Relaxed structures from a DFT study of interstitial N in MoSe2 (P63/mmc)

They can include metastable forms and reference structures, such as a clean host or a free molecule. Learned potentials proposed many of the starting structures, and made any amorphous part.

A periodic cell (Mo18NSe36, charge -3), relaxed in r2SCAN+rVV10:
55
Lattice="9.916 0 0 4.958 8.5875 0 0 0 13.0926" pbc="T T T"
N 14.847 8.552 0.028
Se 8.316 0.935 1.537
Se 4.959 6.778 1.503
Se 1.625 0.947 1.559
Se 4.964 0.976 1.624
Se 3.325 3.821 1.627
Se 6.603 3.82 1.623
Se 9.916 3.815 1.609
Se 8.264 6.679 1.607
Se 11.564 6.678 1.609
Mo 6.586 7.646 3.241
Mo 13.236 7.642 3.236
Mo 3.296 1.906 3.305
Mo 6.616 1.916 3.308
Mo 9.915 1.888 3.251
Mo 4.966 4.775 3.313
Mo 8.257 4.761 3.265
Mo 11.568 4.76 3.261
Mo 9.91 7.644 3.258
Se 1.639 0.945 4.926
Se 8.276 0.946 4.916
Se 4.959 0.957 4.942
Se 3.304 3.823 4.939
Se 6.623 3.825 4.946
Se 9.918 3.818 4.922
Se 4.958 6.7 4.913
Se 8.264 6.684 4.91
Se 11.564 6.681 4.907
Se 8.257 4.763 8.147
Se 11.567 4.763 8.148
Se 9.913 7.629 8.141
Se 3.308 1.906 8.176
Se 6.61 1.903 8.175
Se 9.914 1.888 8.173
Se 4.956 4.77 8.165
Se 6.597 7.638 8.168
Se 13.234 7.641 8.155
Mo 1.641 0.944 9.846
Mo 4.963 0.941 9.823
Mo 8.283 0.936 9.842
Mo 3.304 3.827 9.822
Mo 6.618 3.826 9.823
Mo 9.911 3.81 9.788
Mo 4.954 6.7 9.835
Mo 8.259 6.675 9.784
Mo 11.58 6.683 9.777
Se 9.913 1.841 11.549
Se 3.311 1.909 11.474
Se 6.607 1.906 11.476
Se 4.955 4.772 11.476
Se 8.269 4.772 11.468
Se 11.556 4.775 11.462
Se 6.566 7.648 11.54
Se 9.916 7.613 11.464
Se 13.259 7.647 11.542

A periodic cell (Mo18NSe36, charge -1), relaxed in r2SCAN+rVV10:
55
Lattice="9.916 0 0 4.958 8.5875 0 0 0 13.0926" pbc="T T T"
Se 1.66 0.945 1.542
Se 4.958 0.943 1.539
Se 8.257 0.944 1.543
Se 3.31 3.813 1.541
Se 6.605 3.813 1.544
Se 9.915 3.816 1.542
Se 4.957 6.667 1.544
Se 8.266 6.673 1.536
Se 11.563 6.673 1.539
Mo 3.312 1.9 3.19
Mo 6.599 1.898 3.192
Mo 9.913 1.897 3.196
Mo 4.955 4.759 3.204
Mo 8.258 4.772 3.189
Mo 11.568 4.768 3.188
Mo 6.615 7.614 3.189
Mo 9.91 7.621 3.203
Mo 13.212 7.614 3.192
Se 1.684 0.929 4.822
Se 8.239 0.931 4.825
Se 9.917 3.846 4.825
Se 4.958 0.943 4.865
Se 3.302 3.808 4.862
Se 6.616 3.805 4.862
Se 4.958 6.676 4.862
Se 8.261 6.67 4.864
Se 11.566 6.671 4.864
Se 9.941 1.936 7.103
Se 6.683 1.901 8.249
Se 4.958 4.776 8.219
Se 9.913 7.64 8.22
Se 13.247 7.706 8.247
Se 3.224 1.897 8.25
Se 8.318 4.723 8.254
Se 11.511 4.719 8.252
Se 6.589 7.71 8.252
N 9.916 1.914 8.97
Mo 4.959 0.963 9.882
Mo 3.299 3.82 9.877
Mo 6.622 3.821 9.88
Mo 4.963 6.697 9.881
Mo 8.263 6.686 9.89
Mo 11.573 6.688 9.882
Mo 1.582 1 9.986
Mo 8.332 0.999 9.977
Mo 9.916 3.739 9.986
Se 6.594 1.917 11.548
Se 4.957 4.774 11.526
Se 9.919 7.64 11.526
Se 3.319 1.921 11.553
Se 8.252 4.785 11.558
Se 11.582 4.785 11.553
Se 6.615 7.624 11.559
Se 13.217 7.622 11.551
Se 9.909 1.907 11.743

A periodic cell (Mo18NSe36, charge +1), relaxed in r2SCAN+rVV10:
55
Lattice="9.916 0 0 4.958 8.5875 0 0 0 13.0926" pbc="T T T"
Se 1.653 0.95 1.573
Se 4.957 0.947 1.582
Se 8.263 0.948 1.573
Se 3.315 3.807 1.567
Se 6.607 3.807 1.567
Se 9.916 3.823 1.576
Se 4.959 6.669 1.577
Se 8.262 6.681 1.565
Se 11.572 6.681 1.564
Mo 3.295 1.901 3.232
Mo 6.608 1.899 3.23
Mo 9.911 1.898 3.226
Mo 4.955 4.754 3.231
Mo 8.239 4.777 3.219
Mo 11.585 4.775 3.217
Mo 6.608 7.624 3.227
Mo 9.912 7.617 3.231
Mo 13.216 7.621 3.228
Se 9.918 3.855 4.832
Se 1.652 0.944 4.883
Se 4.958 0.947 4.885
Se 8.262 0.942 4.88
Se 3.308 3.813 4.889
Se 6.611 3.81 4.889
Se 4.96 6.671 4.885
Se 8.258 6.68 4.889
Se 11.575 6.676 4.89
Se 9.918 2.509 7.288
Se 3.242 1.872 8.222
Se 6.659 1.867 8.23
Se 4.957 4.768 8.192
Se 8.195 4.811 8.192
Se 11.637 4.819 8.197
Se 9.917 7.634 8.193
Se 6.577 7.671 8.22
Se 13.257 7.673 8.236
N 9.915 1.7 8.942
Mo 9.931 3.655 9.735
Mo 6.602 3.803 9.85
Mo 1.614 0.935 9.949
Mo 4.951 0.94 9.867
Mo 3.324 3.804 9.851
Mo 4.97 6.668 9.887
Mo 8.252 6.704 9.861
Mo 11.579 6.701 9.869
Mo 8.306 0.94 9.953
Se 8.31 4.726 11.433
Se 11.525 4.721 11.441
Se 3.31 1.906 11.542
Se 6.59 1.902 11.539
Se 4.962 4.742 11.531
Se 9.913 7.618 11.525
Se 6.622 7.596 11.569
Se 13.217 7.598 11.56
Se 9.918 1.92 11.655

A periodic cell (Mo18NSe36, charge -2, atomic moments summing to 0.7 μB), relaxed in r2SCAN+rVV10:
55
Lattice="9.916 0 0 4.958 8.5875 0 0 0 13.0926" pbc="T T T"
N 14.835 8.532 0.043
Se 4.956 6.774 1.534
Se 8.312 0.93 1.558
Se 1.651 0.962 1.589
Se 4.959 0.97 1.619
Se 3.317 3.818 1.618
Se 6.599 3.816 1.611
Se 9.915 3.814 1.605
Se 8.261 6.681 1.604
Se 11.561 6.678 1.609
Mo 13.229 7.642 3.245
Mo 3.307 1.914 3.305
Mo 6.616 1.91 3.289
Mo 9.922 1.896 3.258
Mo 4.96 4.779 3.288
Mo 8.253 4.764 3.257
Mo 11.566 4.762 3.261
Mo 6.602 7.65 3.251
Mo 9.906 7.637 3.261
Se 1.649 0.953 4.933
Se 4.968 0.95 4.938
Se 8.274 0.951 4.918
Se 3.305 3.834 4.937
Se 6.61 3.821 4.929
Se 9.913 3.82 4.919
Se 4.96 6.697 4.911
Se 8.262 6.677 4.914
Se 11.561 6.677 4.911
Se 11.568 4.754 8.148
Se 9.905 7.637 8.144
Se 13.226 7.636 8.149
Se 3.309 1.909 8.172
Se 6.613 1.909 8.172
Se 9.914 1.891 8.173
Se 4.961 4.768 8.168
Se 8.267 4.767 8.159
Se 6.599 7.636 8.168
Mo 1.646 0.946 9.84
Mo 4.966 0.95 9.822
Mo 8.272 0.936 9.835
Mo 3.307 3.825 9.822
Mo 6.622 3.823 9.828
Mo 9.918 3.809 9.806
Mo 4.949 6.693 9.829
Mo 8.26 6.681 9.798
Mo 11.569 6.676 9.774
Se 3.313 1.909 11.476
Se 6.611 1.906 11.48
Se 9.916 1.853 11.523
Se 4.958 4.772 11.479
Se 8.274 4.776 11.475
Se 11.562 4.778 11.468
Se 6.572 7.648 11.52
Se 9.921 7.619 11.466
Se 13.228 7.63 11.509

A periodic cell (Mo18NSe36, atomic moments summing to 0.8 μB), relaxed in r2SCAN+rVV10:
55
Lattice="9.916 0 0 4.958 8.5875 0 0 0 13.0926" pbc="T T T"
Se 1.661 0.945 1.553
Se 4.955 0.948 1.561
Se 8.254 0.943 1.552
Se 3.314 3.812 1.555
Se 6.606 3.812 1.554
Se 9.917 3.819 1.56
Se 4.959 6.665 1.556
Se 8.267 6.677 1.551
Se 11.564 6.677 1.55
Mo 3.303 1.905 3.213
Mo 6.602 1.903 3.21
Mo 9.912 1.889 3.2
Mo 4.957 4.756 3.222
Mo 8.244 4.774 3.204
Mo 11.584 4.772 3.202
Mo 6.613 7.615 3.203
Mo 9.912 7.621 3.218
Mo 13.214 7.614 3.203
Se 1.665 0.927 4.843
Se 8.248 0.927 4.84
Se 9.919 3.844 4.812
Se 4.958 0.948 4.876
Se 3.304 3.813 4.881
Se 6.616 3.809 4.88
Se 4.959 6.673 4.873
Se 8.259 6.675 4.875
Se 11.572 6.675 4.875
Se 9.928 2.239 7.119
Se 3.237 1.887 8.241
Se 6.669 1.886 8.242
Se 8.283 4.742 8.235
Se 11.549 4.747 8.237
Se 4.957 4.763 8.215
Se 9.916 7.631 8.207
Se 6.584 7.686 8.234
Se 13.251 7.684 8.234
N 9.914 1.852 8.954
Mo 4.956 0.947 9.872
Mo 9.921 3.723 9.937
Mo 3.304 3.811 9.873
Mo 6.619 3.811 9.873
Mo 4.965 6.679 9.88
Mo 8.262 6.689 9.875
Mo 11.573 6.69 9.875
Mo 1.588 0.979 9.959
Mo 8.328 0.977 9.955
Se 3.312 1.904 11.542
Se 6.597 1.901 11.539
Se 4.96 4.759 11.528
Se 8.268 4.768 11.529
Se 11.567 4.768 11.529
Se 9.917 7.63 11.523
Se 13.219 7.613 11.546
Se 6.617 7.615 11.551
Se 9.912 1.899 11.712

A periodic cell (Mo18NSe36, atomic moments summing to 0.8 μB), relaxed in r2SCAN+rVV10:
55
Lattice="9.916 0 0 4.958 8.5875 0 0 0 13.0926" pbc="T T T"
Se 4.969 0.952 1.649
Se 3.317 3.812 1.646
Se 6.626 3.811 1.645
Se 8.272 6.672 1.647
Se 1.686 0.923 1.686
Se 8.253 0.929 1.688
Se 9.93 3.844 1.704
Se 4.971 6.678 1.65
Se 11.584 6.676 1.653
Mo 3.317 1.903 3.315
Mo 6.609 1.903 3.316
Mo 9.925 1.892 3.321
Mo 4.969 4.759 3.301
Mo 8.259 4.771 3.319
Mo 11.594 4.769 3.322
Mo 6.629 7.611 3.323
Mo 9.924 7.622 3.307
Mo 13.226 7.614 3.323
Se 1.674 0.939 4.972
Se 4.969 0.947 4.971
Se 8.267 0.946 4.971
Se 3.329 3.812 4.971
Se 6.618 3.812 4.971
Se 9.93 3.818 4.969
Se 4.974 6.662 4.971
Se 8.282 6.673 4.978
Se 11.579 6.676 4.977
Se 9.946 1.872 7.934
Se 3.347 1.873 8.103
Se 6.633 1.875 8.099
Se 4.995 4.74 8.116
Se 11.613 4.745 8.105
Se 8.295 4.75 8.107
Se 6.655 7.587 8.102
Se 9.952 7.595 8.118
Se 13.255 7.585 8.101
Mo 1.623 0.953 9.693
Mo 8.358 0.951 9.688
Mo 9.962 3.697 9.696
Mo 5 0.912 9.769
Mo 3.344 3.779 9.769
Mo 6.654 3.779 9.767
Mo 5 6.654 9.77
Mo 8.297 6.657 9.773
Mo 11.612 6.655 9.77
N 9.963 1.83 10.685
Se 3.283 1.85 11.401
Se 6.702 1.857 11.402
Se 4.996 4.731 11.427
Se 8.331 4.695 11.396
Se 11.58 4.705 11.393
Se 9.953 7.592 11.437
Se 6.618 7.657 11.42
Se 13.286 7.656 11.412
Se 9.963 2.105 12.502

A periodic cell (Mo38NSe76, charge -1), relaxed in r2SCAN+rVV10:
115
Lattice="-11.5687 -8.5875 0 -13.2214 5.725 0 -6.6107 0 -13.0926" pbc="T T T"
Se -16.516 -7.641 -11.5
Se -24.79 -4.775 -11.451
Se -21.498 -4.766 -11.482
Se -18.179 -4.766 -11.502
Se -14.859 -4.767 -11.486
Se -26.423 -1.916 -11.472
Se -23.136 -1.907 -11.455
Se -19.836 -1.893 -11.475
Se -16.523 -1.895 -11.473
Se -13.223 -1.91 -11.455
Se -9.929 -1.925 -11.472
Se -24.786 0.949 -11.457
Se -21.487 0.95 -11.461
Se -11.581 0.943 -11.465
Se -8.271 0.946 -11.5
Se -18.176 0.953 -11.458
Se -19.833 3.8 -11.486
Se -16.513 3.801 -11.469
Se -14.877 0.948 -11.449
Mo -18.18 -6.683 -9.846
Mo -14.862 -6.684 -9.839
Mo -26.442 -3.819 -9.801
Mo -23.137 -3.817 -9.802
Mo -19.836 -3.808 -9.841
Mo -16.522 -3.811 -9.841
Mo -13.22 -3.82 -9.803
Mo -24.787 -0.956 -9.797
Mo -21.484 -0.953 -9.8
Mo -18.179 -0.957 -9.805
Mo -14.875 -0.959 -9.796
Mo -11.569 -0.961 -9.801
Mo -8.27 -0.965 -9.839
Mo -23.137 1.903 -9.799
Mo -19.833 1.905 -9.806
Mo -16.526 1.904 -9.795
Mo -13.223 1.902 -9.796
Mo -9.923 1.904 -9.836
Mo -18.173 4.759 -9.839
Se -16.503 -7.65 -8.21
Se -21.47 -4.779 -8.159
Se -14.887 -4.782 -8.16
Se -18.181 -4.745 -8.214
Se -8.284 0.938 -8.205
Se -19.833 3.827 -8.161
Se -11.57 -4.772 -8.137
Se -26.449 -1.907 -8.147
Se -23.135 -1.911 -8.138
Se -19.831 -1.918 -8.149
Se -16.531 -1.922 -8.147
Se -13.22 -1.916 -8.137
Se -9.907 -1.907 -8.147
Se -14.875 0.947 -8.132
Se -21.482 0.954 -8.138
Se -18.183 0.951 -8.14
Se -11.559 0.953 -8.146
Se -16.534 3.82 -8.146
Se -13.22 3.814 -8.139
Se -18.157 -6.658 -5.925
Se -11.589 -6.671 -4.863
Se -23.11 -3.825 -4.855
Se -13.25 -3.821 -4.852
Se -9.906 -3.787 -4.864
Se -21.466 -0.962 -4.864
Se -18.18 -0.967 -4.853
Se -14.889 -0.964 -4.865
Se -11.549 -0.936 -4.856
Se -16.537 1.94 -4.865
Se -13.198 1.917 -4.867
Se -19.829 1.951 -4.854
Se -14.893 4.795 -4.853
Se -14.977 -6.683 -4.791
Se -19.763 -3.89 -4.793
Se -16.592 -3.892 -4.792
Se -8.219 -0.844 -4.798
Se -4.996 -0.844 -4.796
Se -9.809 1.904 -4.799
N -6.608 1.919 -4.065
Mo -13.236 -7.617 -3.182
Mo -21.469 -4.77 -3.164
Mo -14.887 -4.768 -3.158
Mo -11.569 -4.757 -3.21
Mo -8.258 -4.762 -3.211
Mo -23.138 -1.901 -3.212
Mo -19.827 -1.915 -3.182
Mo -16.531 -1.914 -3.182
Mo -13.221 -1.9 -3.207
Mo -9.901 -1.886 -3.186
Mo -6.608 -1.882 -3.162
Mo -18.179 0.965 -3.207
Mo -14.873 0.964 -3.218
Mo -11.551 0.968 -3.189
Mo -16.537 3.84 -3.184
Mo -13.22 3.827 -3.209
Mo -18.179 -4.844 -3.041
Mo -8.189 1.007 -3.049
Mo -5.028 1.004 -3.043
Se -11.562 -6.663 -1.551
Se -9.911 -3.812 -1.552
Se -14.868 -0.937 -1.552
Se -16.522 1.912 -1.552
Se -13.226 1.919 -1.554
Se -14.852 -6.665 -1.478
Se -23.15 -3.8 -1.542
Se -19.85 -3.791 -1.48
Se -16.512 -3.788 -1.477
Se -13.205 -3.798 -1.537
Se -6.61 -3.822 -1.539
Se -8.269 -0.964 -1.483
Se -4.948 -0.968 -1.48
Se -21.493 -0.943 -1.55
Se -18.179 -0.938 -1.539
Se -11.571 -0.946 -1.544
Se -9.938 1.92 -1.484
Se -14.868 4.778 -1.541
Se -6.612 1.917 -1.279

A periodic cell (Mo38NSe76, charge +1), relaxed in r2SCAN+rVV10:
115
Lattice="-11.5687 -8.5875 0 -13.2214 5.725 0 -6.6107 0 -13.0926" pbc="T T T"
Se -16.522 -7.633 -11.474
Se -21.51 -4.763 -11.476
Se -18.181 -4.758 -11.482
Se -14.857 -4.767 -11.473
Se -26.439 -1.91 -11.457
Se -23.144 -1.904 -11.455
Se -19.843 -1.883 -11.477
Se -16.522 -1.884 -11.472
Se -13.218 -1.9 -11.45
Se -9.923 -1.907 -11.456
Se -24.786 0.959 -11.451
Se -21.49 0.963 -11.459
Se -18.178 0.966 -11.457
Se -11.574 0.958 -11.451
Se -8.27 0.955 -11.47
Se -19.836 3.815 -11.467
Se -16.521 3.82 -11.456
Se -24.798 -4.761 -11.446
Se -14.875 0.965 -11.45
Mo -18.18 -6.677 -9.824
Mo -14.875 -6.673 -9.809
Mo -26.449 -3.81 -9.788
Mo -23.143 -3.811 -9.793
Mo -19.859 -3.796 -9.836
Mo -16.507 -3.797 -9.833
Mo -13.221 -3.813 -9.797
Mo -8.267 -0.955 -9.809
Mo -24.794 -0.95 -9.794
Mo -21.491 -0.944 -9.802
Mo -18.183 -0.948 -9.808
Mo -14.875 -0.943 -9.797
Mo -11.567 -0.949 -9.791
Mo -23.138 1.915 -9.793
Mo -19.835 1.913 -9.8
Mo -16.528 1.916 -9.793
Mo -13.224 1.916 -9.79
Mo -9.917 1.92 -9.808
Mo -18.181 4.769 -9.811
Se -16.525 -7.639 -8.166
Se -18.182 -4.718 -8.231
Se -19.841 -1.902 -8.155
Se -16.528 -1.903 -8.152
Se -8.265 0.953 -8.164
Se -21.48 -4.761 -8.148
Se -14.88 -4.764 -8.148
Se -11.569 -4.764 -8.134
Se -26.45 -1.897 -8.134
Se -23.14 -1.9 -8.137
Se -13.222 -1.904 -8.137
Se -9.911 -1.901 -8.134
Se -21.484 0.961 -8.137
Se -18.182 0.957 -8.141
Se -14.876 0.961 -8.132
Se -11.561 0.964 -8.138
Se -19.834 3.822 -8.144
Se -16.535 3.825 -8.134
Se -13.225 3.824 -8.13
Se -18.177 -6.102 -5.775
Se -14.947 -6.717 -4.857
Se -11.587 -6.683 -4.897
Se -23.152 -3.824 -4.909
Se -19.9 -3.776 -4.893
Se -16.456 -3.781 -4.897
Se -13.203 -3.824 -4.909
Se -9.904 -3.8 -4.886
Se -11.548 -0.953 -4.89
Se -21.501 -0.935 -4.904
Se -18.181 -0.938 -4.909
Se -14.853 -0.938 -4.914
Se -19.83 1.938 -4.872
Se -16.532 1.925 -4.891
Se -13.203 1.905 -4.897
Se -9.84 1.87 -4.856
Se -14.89 4.771 -4.887
Se -8.231 -0.913 -4.838
Se -4.987 -0.914 -4.836
N -6.607 1.701 -4.121
Mo -18.18 -4.928 -3.333
Mo -13.234 -7.637 -3.225
Mo -21.5 -4.781 -3.243
Mo -14.853 -4.781 -3.243
Mo -11.564 -4.771 -3.239
Mo -8.26 -4.767 -3.228
Mo -23.141 -1.911 -3.245
Mo -19.844 -1.886 -3.243
Mo -16.512 -1.888 -3.249
Mo -13.215 -1.911 -3.244
Mo -9.906 -1.903 -3.211
Mo -6.609 -1.905 -3.177
Mo -18.176 0.956 -3.23
Mo -14.869 0.957 -3.243
Mo -11.554 0.951 -3.226
Mo -16.53 3.821 -3.214
Mo -13.223 3.815 -3.239
Mo -8.218 0.939 -3.111
Mo -4.996 0.938 -3.109
Se -16.557 -3.843 -1.652
Se -11.567 -6.682 -1.581
Se -23.141 -3.816 -1.58
Se -19.801 -3.844 -1.648
Se -13.214 -3.816 -1.578
Se -9.919 -3.825 -1.568
Se -6.606 -3.84 -1.551
Se -21.493 -0.959 -1.579
Se -18.176 -0.965 -1.581
Se -14.869 -0.954 -1.585
Se -11.578 -0.956 -1.57
Se -16.518 1.899 -1.571
Se -13.221 1.908 -1.58
Se -14.864 4.767 -1.569
Se -14.854 -6.668 -1.539
Se -8.279 -0.984 -1.501
Se -4.937 -0.988 -1.501
Se -9.933 1.918 -1.539
Se -6.61 1.928 -1.398

A periodic cell (Mo38NSe76, atomic moments summing to 0.8 μB), relaxed in r2SCAN+rVV10:
115
Lattice="-11.5687 -8.5875 0 -13.2214 5.725 0 -6.6107 0 -13.0926" pbc="T T T"
Se -16.515 -7.646 -11.503
Se -24.793 -4.774 -11.452
Se -21.505 -4.768 -11.484
Se -18.181 -4.768 -11.496
Se -14.859 -4.768 -11.488
Se -26.429 -1.915 -11.469
Se -23.141 -1.91 -11.457
Se -19.839 -1.896 -11.477
Se -16.523 -1.897 -11.475
Se -13.223 -1.911 -11.458
Se -9.934 -1.929 -11.479
Se -24.79 0.947 -11.46
Se -21.491 0.945 -11.466
Se -18.177 0.949 -11.462
Se -14.876 0.948 -11.453
Se -11.579 0.944 -11.464
Se -8.277 0.942 -11.503
Se -19.835 3.792 -11.495
Se -16.512 3.798 -11.474
Mo -18.181 -6.698 -9.852
Mo -14.87 -6.68 -9.835
Mo -26.447 -3.821 -9.803
Mo -23.14 -3.82 -9.799
Mo -19.853 -3.814 -9.839
Mo -16.511 -3.815 -9.839
Mo -13.222 -3.822 -9.804
Mo -24.791 -0.958 -9.798
Mo -21.488 -0.956 -9.803
Mo -18.181 -0.961 -9.808
Mo -14.875 -0.958 -9.799
Mo -11.568 -0.962 -9.804
Mo -8.272 -0.975 -9.846
Mo -23.14 1.901 -9.804
Mo -19.836 1.9 -9.812
Mo -16.527 1.902 -9.799
Mo -13.225 1.902 -9.797
Mo -9.922 1.907 -9.831
Mo -18.177 4.751 -9.844
Se -16.511 -7.663 -8.21
Se -21.478 -4.779 -8.154
Se -18.181 -4.754 -8.232
Se -14.883 -4.78 -8.158
Se -19.836 -1.919 -8.155
Se -16.529 -1.922 -8.152
Se -9.906 -1.911 -8.153
Se -8.278 0.922 -8.209
Se -19.835 3.818 -8.169
Se -16.538 3.818 -8.151
Se -11.571 -4.772 -8.14
Se -26.455 -1.906 -8.15
Se -23.139 -1.911 -8.138
Se -13.22 -1.915 -8.141
Se -18.185 0.948 -8.146
Se -14.876 0.948 -8.136
Se -21.484 0.953 -8.143
Se -11.559 0.952 -8.149
Se -13.225 3.814 -8.139
Se -18.173 -6.419 -5.93
Se -11.587 -6.681 -4.893
Se -23.116 -3.832 -4.886
Se -13.245 -3.831 -4.884
Se -9.91 -3.797 -4.893
Se -21.475 -0.964 -4.891
Se -18.182 -0.967 -4.882
Se -14.886 -0.97 -4.896
Se -11.557 -0.946 -4.891
Se -19.83 1.938 -4.884
Se -16.535 1.927 -4.897
Se -13.201 1.906 -4.899
Se -14.886 4.783 -4.891
Se -14.963 -6.691 -4.828
Se -19.797 -3.863 -4.833
Se -16.562 -3.867 -4.831
Se -8.226 -0.865 -4.837
Se -4.998 -0.865 -4.838
Se -9.826 1.897 -4.832
N -6.61 1.878 -4.109
Mo -13.235 -7.632 -3.217
Mo -21.474 -4.775 -3.196
Mo -14.882 -4.775 -3.193
Mo -11.57 -4.767 -3.239
Mo -8.26 -4.766 -3.239
Mo -23.139 -1.91 -3.239
Mo -19.83 -1.91 -3.211
Mo -16.53 -1.912 -3.212
Mo -13.221 -1.909 -3.237
Mo -9.906 -1.89 -3.222
Mo -6.611 -1.892 -3.197
Mo -18.18 0.961 -3.235
Mo -14.872 0.956 -3.249
Mo -11.554 0.955 -3.222
Mo -16.535 3.834 -3.226
Mo -13.22 3.817 -3.24
Mo -18.181 -4.848 -3.107
Mo -8.199 0.993 -3.096
Mo -5.022 0.993 -3.095
Se -11.566 -6.674 -1.58
Se -23.151 -3.81 -1.57
Se -13.205 -3.807 -1.566
Se -9.916 -3.815 -1.583
Se -6.611 -3.826 -1.568
Se -11.573 -0.954 -1.573
Se -21.496 -0.946 -1.577
Se -18.179 -0.94 -1.564
Se -14.868 -0.944 -1.579
Se -16.521 1.909 -1.585
Se -13.227 1.909 -1.585
Se -14.87 4.765 -1.574
Se -14.853 -6.677 -1.517
Se -19.841 -3.799 -1.524
Se -16.519 -3.8 -1.524
Se -8.274 -0.972 -1.521
Se -4.946 -0.973 -1.523
Se -9.938 1.91 -1.519
Se -6.612 1.912 -1.334

A periodic cell (Mo18NSe36, charge +1), relaxed in HSE06:
55
Lattice="9.916 0 0 4.958 8.5875 0 0 0 13.0926" pbc="T T T"
Se 1.652 0.949 1.593
Se 4.955 0.946 1.603
Se 8.262 0.947 1.593
Se 3.313 3.806 1.588
Se 6.606 3.807 1.588
Se 9.915 3.822 1.6
Se 4.957 6.668 1.598
Se 8.26 6.68 1.588
Se 11.572 6.68 1.587
Mo 3.295 1.901 3.232
Mo 6.608 1.899 3.23
Mo 9.911 1.897 3.226
Mo 4.956 4.754 3.231
Mo 8.239 4.777 3.219
Mo 11.586 4.774 3.217
Mo 6.607 7.624 3.227
Mo 9.912 7.617 3.231
Mo 13.217 7.622 3.228
Se 9.917 3.854 4.808
Se 1.651 0.943 4.863
Se 4.957 0.945 4.864
Se 8.26 0.941 4.859
Se 3.306 3.812 4.868
Se 6.61 3.809 4.868
Se 4.959 6.67 4.865
Se 8.256 6.679 4.866
Se 11.575 6.676 4.867
Se 9.92 2.51 7.309
Se 3.243 1.873 8.245
Se 4.959 4.769 8.216
Se 8.196 4.811 8.213
Se 11.639 4.82 8.218
Se 9.918 7.636 8.214
Se 6.578 7.672 8.24
Se 6.661 1.868 8.254
Se 13.258 7.674 8.257
N 9.915 1.7 8.942
Mo 9.931 3.655 9.735
Mo 6.602 3.803 9.85
Mo 1.613 0.935 9.949
Mo 4.951 0.939 9.867
Mo 3.324 3.804 9.851
Mo 4.97 6.67 9.887
Mo 8.252 6.704 9.861
Mo 11.579 6.701 9.869
Mo 8.307 0.939 9.953
Se 8.311 4.727 11.412
Se 11.526 4.722 11.42
Se 3.311 1.907 11.518
Se 6.592 1.903 11.515
Se 4.963 4.744 11.508
Se 6.623 7.597 11.549
Se 9.914 7.62 11.504
Se 13.218 7.598 11.54
Se 9.92 1.921 11.635

A periodic cell (Mo18NSe36, net moment 1 μB), relaxed in HSE06:
55
Lattice="9.916 0 0 4.958 8.5875 0 0 0 13.0926" pbc="T T T"
Se 1.659 0.946 1.573
Se 4.955 0.947 1.58
Se 8.255 0.944 1.572
Se 3.314 3.812 1.574
Se 6.605 3.811 1.574
Se 9.916 3.816 1.576
Se 4.958 6.665 1.576
Se 8.266 6.676 1.568
Se 11.563 6.676 1.568
Mo 3.301 1.902 3.211
Mo 6.602 1.9 3.209
Mo 9.911 1.889 3.204
Mo 4.956 4.757 3.218
Mo 8.246 4.772 3.202
Mo 11.579 4.77 3.2
Mo 6.613 7.616 3.202
Mo 9.91 7.62 3.216
Mo 13.211 7.614 3.201
Se 1.665 0.927 4.826
Se 8.247 0.926 4.823
Se 9.918 3.841 4.798
Se 4.958 6.674 4.847
Se 4.957 0.95 4.85
Se 3.304 3.813 4.854
Se 6.614 3.809 4.854
Se 8.258 6.674 4.851
Se 11.572 6.674 4.85
Se 9.927 2.229 7.143
Se 4.958 4.763 8.238
Se 9.916 7.632 8.231
Se 3.239 1.888 8.263
Se 6.67 1.889 8.266
Se 8.283 4.741 8.258
Se 11.551 4.746 8.26
Se 6.586 7.686 8.26
Se 13.25 7.683 8.261
N 9.914 1.856 8.95
Mo 4.958 0.948 9.875
Mo 9.922 3.724 9.934
Mo 3.307 3.813 9.875
Mo 6.619 3.813 9.876
Mo 4.966 6.68 9.882
Mo 8.265 6.688 9.877
Mo 11.572 6.689 9.877
Mo 1.586 0.983 9.956
Mo 8.331 0.98 9.953
Se 3.31 1.905 11.523
Se 6.599 1.903 11.521
Se 4.96 4.761 11.511
Se 8.268 4.769 11.511
Se 11.568 4.768 11.511
Se 6.617 7.617 11.529
Se 9.917 7.632 11.506
Se 13.218 7.615 11.526
Se 9.912 1.9 11.686

A periodic cell (Mo18NSe36, charge -1), relaxed in HSE06:
55
Lattice="9.916 0 0 4.958 8.5875 0 0 0 13.0926" pbc="T T T"
Se 1.657 0.945 1.562
Se 4.957 0.943 1.558
Se 8.258 0.944 1.563
Se 3.311 3.814 1.561
Se 6.605 3.813 1.562
Se 9.915 3.813 1.561
Se 4.957 6.667 1.563
Se 8.266 6.673 1.555
Se 11.563 6.673 1.558
Mo 3.308 1.898 3.189
Mo 6.599 1.896 3.191
Mo 9.911 1.896 3.2
Mo 4.954 4.76 3.202
Mo 8.258 4.769 3.188
Mo 11.566 4.765 3.188
Mo 6.614 7.615 3.188
Mo 9.909 7.62 3.2
Mo 13.211 7.615 3.191
Se 1.681 0.929 4.808
Se 4.957 0.945 4.839
Se 8.239 0.931 4.81
Se 3.302 3.808 4.838
Se 6.615 3.805 4.837
Se 9.916 3.844 4.81
Se 4.957 6.676 4.836
Se 8.26 6.669 4.839
Se 11.566 6.67 4.839
Se 9.942 1.935 7.12
Se 4.959 4.778 8.244
Se 9.913 7.639 8.244
Se 3.224 1.897 8.272
Se 6.684 1.901 8.271
Se 8.319 4.723 8.276
Se 11.511 4.719 8.275
Se 6.59 7.712 8.276
Se 13.247 7.708 8.272
N 9.916 1.913 8.967
Mo 4.96 0.964 9.883
Mo 3.301 3.821 9.879
Mo 6.624 3.823 9.882
Mo 4.964 6.697 9.883
Mo 8.264 6.687 9.892
Mo 11.573 6.689 9.884
Mo 1.58 1.004 9.984
Mo 8.336 1.002 9.975
Mo 9.917 3.735 9.983
Se 3.318 1.922 11.533
Se 6.595 1.919 11.53
Se 4.958 4.775 11.509
Se 8.255 4.783 11.537
Se 11.581 4.783 11.531
Se 6.614 7.626 11.538
Se 9.919 7.642 11.508
Se 13.218 7.623 11.531
Se 9.909 1.907 11.719
